Relaxed structures: LuSc5Se4S4

In LuSc5Se4S4, every S atom was replaced by O, P or Te. Each began in the structure of LuSc5Se4S4, and the atoms and the lattice relaxed within its symmetry.

LuSc5Se4O4 (P-1), relaxed in PBEsol (VASP):
{"group": "P-1", "cell": {"a": 5.697, "b": 6.669, "c": 7.259, "alpha": 62.65, "beta": 88.92, "gamma": 73.02}, "sites": [["Lu", "1a", 0, 0, 0], ["O", "2i", 0.2736, 0.2173, 0.9314], ["O", "2i", 0.2736, 0.7157, 0.9294], ["Sc", "1c", 0, 0.5, 0], ["Sc", "2i", 0.4647, 0.4927, 0.7837], ["Sc", "2i", 0.4725, 0.9912, 0.7784], ["Se", "2i", 0.2312, 0.2553, 0.3767], ["Se", "2i", 0.2391, 0.7469, 0.3845]]}

LuSc5Se4P4 (P-1), relaxed in PBEsol (VASP):
{"group": "P-1", "cell": {"a": 6.543, "b": 7.466, "c": 7.537, "alpha": 60.31, "beta": 74.29, "gamma": 73.47}, "sites": [["Lu", "1a", 0, 0, 0], ["P", "2i", 0.2551, 0.6226, 0.1183], ["P", "2i", 0.257, 0.1325, 0.1157], ["Sc", "1c", 0, 0.5, 0], ["Sc", "2i", 0.491, 0.752, 0.2501], ["Sc", "2i", 0.4975, 0.2515, 0.2489], ["Se", "2i", 0.2486, 0.6231, 0.6251], ["Se", "2i", 0.2536, 0.1289, 0.6186]]}

LuSc5Se4Te4 (P-1), relaxed in PBEsol (VASP):
{"group": "P-1", "cell": {"a": 7.076, "b": 7.842, "c": 7.842, "alpha": 61.24, "beta": 69.42, "gamma": 86.31}, "sites": [["Lu", "1a", 0, 0, 0], ["Sc", "1g", 0, 0.5, 0.5], ["Sc", "2i", 0.4846, 0.2435, 0.4987], ["Sc", "2i", 0.4928, 0.7415, 0.9976], ["Se", "2i", 0.2675, 0.3878, 0.2508], ["Se", "2i", 0.274, 0.8832, 0.7493], ["Te", "2i", 0.2315, 0.3945, 0.7707], ["Te", "2i", 0.2344, 0.8857, 0.2763]]}
